Relaxed structures: Mg2Zn3O5

In Mg2Zn3O5, every Mg atom was replaced by Cu, Cd or Sn. Each began in the structure of Mg2Zn3O5, and the atoms and the lattice relaxed within its symmetry.

Cd2Zn3O5 (Imm2), relaxed in PBE:
{"group": "Imm2", "cell": {"a": 3.376, "b": 16.995, "c": 4.864}, "sites": [["Cd", "4d", 0, 0.3956, 0.0028], ["O", "2b", 0, 0.5, 0.2728], ["O", "4d", 0, 0.1003, 0.2095], ["O", "4d", 0, 0.2902, 0.2761], ["Zn", "2a", 0, 0, 0.9966], ["Zn", "4d", 0, 0.2015, 0.002]]}

Cd2Zn3O5 (Imm2), held on the lattice of Mg2Zn3O5, relaxed in PBE:
{"group": "Imm2", "cell": {"a": 3.277, "b": 16.35, "c": 4.576}, "sites": [["Cd", "4d", 0, 0.1065, 0.995], ["O", "2a", 0, 0, 0.7299], ["O", "4d", 0, 0.2121, 0.7175], ["O", "4d", 0, 0.4003, 0.7913], ["Zn", "2b", 0, 0.5, 0.0075], ["Zn", "4d", 0, 0.2993, 0.0025]]}
